Ta5TiN3 (Cm)

Ta5TiN3 was built from Ta5NbN3 (Cm; itself made from Ta2N by substitution) by replacing Nb by Ti.

The geometry is from r2SCAN (VASP, 520 eV cutoff) under symmetry constraints. Values from PBE (VASP) and the machine-learned potential MACE-MPA-0 follow a separate relaxation.

Computing times, on virtual CPUs of a shared server
Method | k-points | One run
r2SCAN (VASP) | 7×7×7 | 3.1 min on 6 CPUs
PBE (VASP) | 7×7×7 | 6.2 min on 2 CPUs
SCAN (VASP) | 7×7×7 | 5.3 min on 4 CPUs
MACE-MPA-0 | n/a | under 1 s on 1 CPU
One run is the wall time to compute the 9-atom cell from scratch, at fixed geometry with those k-points, plus any analysis of its bands, orbitals and charges, which differs between methods.

The density of states is a broadened average over interpolated bands, and can be 20% or more from the value at the Fermi level itself.

data_Ta5TiN3
_symmetry_space_group_name_H-M 'Cm'
_symmetry_Int_Tables_number 8
_cell_length_a 5.257
_cell_length_b 9.176
_cell_length_c 4.9
_cell_angle_alpha 90
_cell_angle_beta 90.78
_cell_angle_gamma 90
loop_
_atom_site_label
_atom_site_fract_x
_atom_site_fract_y
_atom_site_fract_z
N1 0.4975 0.1674 0.4971
N2 0.003 0 0.003
Ti1 0.3339 0 0.2504
Ta1 0.33 0.3333 0.2451
Ta2 0.1705 0.1668 0.7578
Ta3 0.6671 0 0.7465

At 0 K, MACE-MPA-0 finds no imaginary vibration in a supercell of 72 atoms.

Property | Method and value
Formation energy (eV/atom) | r2SCAN gives −1.140, PBE gives −1.014, MACE-MPA-0 gives −0.990
Volume per atom (Å³) | r2SCAN gives 13.13, PBE gives 13.28, MACE-MPA-0 gives 13.34
Bulk modulus (GPa) | MACE-MPA-0 gives 293
Density of states at E_F (states/eV per atom) | r2SCAN gives 0.29, PBE gives 0.32

It has no band gap in r2SCAN, and the states at the Fermi level are mainly Ta d and Ti d.